Relaxed structures: Ru2NiAg

In Ru2NiAg, one Ag atom in 9 was replaced by Cu or In. All runs used one cell of 36 atoms, in which the atoms and the lattice relaxed.

Ru2NiAg (Cmmm), relaxed in r2SCAN+rVV10:
{"group": "Cmmm", "cell": {"a": 5.126, "b": 8.045, "c": 2.626}, "sites": [["Ag", "2d", 0, 0, 0.5], ["Ni", "2c", 0, 0.5, 0.5], ["Ru", "4e", 0.25, 0.25, 0]]}

Ru2NiAg (Cmmm), relaxed in HSEsol:
{"group": "Cmmm", "cell": {"a": 5.033, "b": 8.045, "c": 2.606}, "sites": [["Ag", "2d", 0, 0, 0.5], ["Ni", "2c", 0, 0.5, 0.5], ["Ru", "4e", 0.25, 0.25, 0]]}

Cu substituting for Ag in Ru2NiAg (Cmmm), 1 in 9, relaxed in r2SCAN:
{"group": "Cmmm", "cell": {"a": 8.038, "b": 15.394, "c": 7.879}, "sites": [["Ag", "4j", 0, 0.3325, 0.5], ["Ag", "4k", 0, 0, 0.1709], ["Ag", "8n", 0, 0.3346, 0.1677], ["Cu", "2d", 0, 0, 0.5], ["Ni", "2c", 0, 0.5, 0.5], ["Ni", "4j", 0, 0.1623, 0.5], ["Ni", "4l", 0, 0.5, 0.1648], ["Ni", "8n", 0, 0.1671, 0.1674], ["Ru", "4e", 0.25, 0.25, 0], ["Ru", "8m", 0.25, 0.25, 0.3333], ["Ru", "8p", 0.2493, 0.0829, 0], ["Ru", "16r", 0.2456, 0.0818, 0.3399]]}

Cu substituting for Ag in Ru2NiAg (Cmmm), 1 in 9, relaxed in PBEsol:
{"group": "Cmmm", "cell": {"a": 7.936, "b": 15.395, "c": 7.849}, "sites": [["Ag", "4j", 0, 0.3326, 0.5], ["Ag", "4k", 0, 0, 0.1709], ["Ag", "8n", 0, 0.3346, 0.1676], ["Cu", "2d", 0, 0, 0.5], ["Ni", "2c", 0, 0.5, 0.5], ["Ni", "4j", 0, 0.1627, 0.5], ["Ni", "4l", 0, 0.5, 0.165], ["Ni", "8n", 0, 0.167, 0.1672], ["Ru", "4e", 0.25, 0.25, 0], ["Ru", "8m", 0.25, 0.25, 0.3331], ["Ru", "8p", 0.2494, 0.0828, 0], ["Ru", "16r", 0.2458, 0.0819, 0.3391]]}

Cu substituting for Ag in Ru2NiAg (Cmmm), 1 in 9, relaxed in r2SCAN+rVV10:
{"group": "Cmmm", "cell": {"a": 7.992, "b": 15.366, "c": 7.855}, "sites": [["Ag", "4j", 0, 0.3325, 0.5], ["Ag", "4k", 0, 0, 0.1709], ["Ag", "8n", 0, 0.3346, 0.1677], ["Cu", "2d", 0, 0, 0.5], ["Ni", "2c", 0, 0.5, 0.5], ["Ni", "4j", 0, 0.1624, 0.5], ["Ni", "4l", 0, 0.5, 0.1648], ["Ni", "8n", 0, 0.167, 0.1673], ["Ru", "4e", 0.25, 0.25, 0], ["Ru", "8m", 0.25, 0.25, 0.3335], ["Ru", "8p", 0.2493, 0.0829, 0], ["Ru", "16r", 0.2457, 0.0816, 0.3395]]}

Cu substituting for Ag in Ru2NiAg (Cmmm), 1 in 9, relaxed in HSEsol:
{"group": "Cmmm", "cell": {"a": 8.014, "b": 15.071, "c": 7.794}, "sites": [["Ag", "4j", 0, 0.3325, 0.5], ["Ag", "4k", 0, 0, 0.171], ["Ag", "8n", 0, 0.3344, 0.1682], ["Cu", "2d", 0, 0, 0.5], ["Ni", "2c", 0, 0.5, 0.5], ["Ni", "4j", 0, 0.1628, 0.5], ["Ni", "4l", 0, 0.5, 0.1658], ["Ni", "8n", 0, 0.167, 0.1688], ["Ru", "4e", 0.25, 0.25, 0], ["Ru", "8m", 0.25, 0.25, 0.3362], ["Ru", "8p", 0.2485, 0.0845, 0], ["Ru", "16r", 0.246, 0.0817, 0.342]]}

Cu substituting for Ag in Ru2NiAg (Cmmm), 1 in 9, relaxed in HSE06:
{"group": "Cmmm", "cell": {"a": 8.129, "b": 15.195, "c": 7.842}, "sites": [["Ag", "4j", 0, 0.3326, 0.5], ["Ag", "4k", 0, 0, 0.1711], ["Ag", "8n", 0, 0.3343, 0.1685], ["Cu", "2d", 0, 0, 0.5], ["Ni", "2c", 0, 0.5, 0.5], ["Ni", "4j", 0, 0.1629, 0.5], ["Ni", "4l", 0, 0.5, 0.1658], ["Ni", "8n", 0, 0.1671, 0.1696], ["Ru", "4e", 0.25, 0.25, 0], ["Ru", "8m", 0.25, 0.25, 0.338], ["Ru", "8p", 0.2479, 0.0857, 0], ["Ru", "16r", 0.2457, 0.0819, 0.3435]]}

In substituting for Ag in Ru2NiAg (Cmmm), 1 in 9, relaxed in r2SCAN:
{"group": "Cmmm", "cell": {"a": 8.124, "b": 15.391, "c": 7.93}, "sites": [["Ag", "4j", 0, 0.3332, 0.5], ["Ag", "4k", 0, 0, 0.165], ["Ag", "8n", 0, 0.3327, 0.1661], ["In", "2d", 0, 0, 0.5], ["Ni", "2c", 0, 0.5, 0.5], ["Ni", "4j", 0, 0.1667, 0.5], ["Ni", "4l", 0, 0.5, 0.1659], ["Ni", "8n", 0, 0.1665, 0.166], ["Ru", "4e", 0.25, 0.25, 0], ["Ru", "8m", 0.25, 0.25, 0.3331], ["Ru", "8p", 0.2497, 0.0842, 0], ["Ru", "16r", 0.2474, 0.4165, 0.3304]]}

In substituting for Ag in Ru2NiAg (Cmmm), 1 in 9, relaxed in PBEsol:
{"group": "Cmmm", "cell": {"a": 8.021, "b": 15.394, "c": 7.896}, "sites": [["Ag", "4j", 0, 0.3331, 0.5], ["Ag", "4k", 0, 0, 0.1652], ["Ag", "8n", 0, 0.3327, 0.166], ["In", "2d", 0, 0, 0.5], ["Ni", "2c", 0, 0.5, 0.5], ["Ni", "4j", 0, 0.1668, 0.5], ["Ni", "4l", 0, 0.5, 0.1661], ["Ni", "8n", 0, 0.1665, 0.1659], ["Ru", "4e", 0.25, 0.25, 0], ["Ru", "8m", 0.25, 0.25, 0.333], ["Ru", "8p", 0.2498, 0.084, 0], ["Ru", "16r", 0.2471, 0.4164, 0.3305]]}

In substituting for Ag in Ru2NiAg (Cmmm), 1 in 9, relaxed in r2SCAN+rVV10:
{"group": "Cmmm", "cell": {"a": 8.074, "b": 15.368, "c": 7.906}, "sites": [["Ag", "4j", 0, 0.3332, 0.5], ["Ag", "4k", 0, 0, 0.1651], ["Ag", "8n", 0, 0.3327, 0.1661], ["In", "2d", 0, 0, 0.5], ["Ni", "2c", 0, 0.5, 0.5], ["Ni", "4j", 0, 0.1667, 0.5], ["Ni", "4l", 0, 0.5, 0.1657], ["Ni", "8n", 0, 0.1665, 0.166], ["Ru", "4e", 0.25, 0.25, 0], ["Ru", "8m", 0.25, 0.25, 0.3334], ["Ru", "8p", 0.2498, 0.0841, 0], ["Ru", "16r", 0.2473, 0.4166, 0.3307]]}

In substituting for Ag in Ru2NiAg (Cmmm), 1 in 9, relaxed in HSEsol:
{"group": "Cmmm", "cell": {"a": 8.067, "b": 15.037, "c": 7.896}, "sites": [["Ag", "4j", 0, 0.3336, 0.5], ["Ag", "4k", 0, 0, 0.1636], ["Ag", "8n", 0, 0.3325, 0.1668], ["In", "2d", 0, 0, 0.5], ["Ni", "2c", 0, 0.5, 0.5], ["Ni", "4j", 0, 0.1664, 0.5], ["Ni", "4l", 0, 0.5, 0.1618], ["Ni", "8n", 0, 0.1663, 0.1676], ["Ru", "4e", 0.25, 0.25, 0], ["Ru", "8m", 0.25, 0.25, 0.335], ["Ru", "8p", 0.2485, 0.0875, 0], ["Ru", "16r", 0.2464, 0.419, 0.3305]]}

In substituting for Ag in Ru2NiAg (Cmmm), 1 in 9, relaxed in HSE06:
{"group": "Cmmm", "cell": {"a": 8.157, "b": 15.132, "c": 7.988}, "sites": [["Ag", "4j", 0, 0.3338, 0.5], ["Ag", "4k", 0, 0, 0.1631], ["Ag", "8n", 0, 0.3325, 0.1672], ["In", "2d", 0, 0, 0.5], ["Ni", "2c", 0, 0.5, 0.5], ["Ni", "4j", 0, 0.1664, 0.5], ["Ni", "4l", 0, 0.5, 0.1613], ["Ni", "8n", 0, 0.1664, 0.1685], ["Ru", "4e", 0.25, 0.25, 0], ["Ru", "8m", 0.25, 0.25, 0.3365], ["Ru", "8p", 0.2478, 0.089, 0], ["Ru", "16r", 0.2467, 0.4193, 0.3311]]}
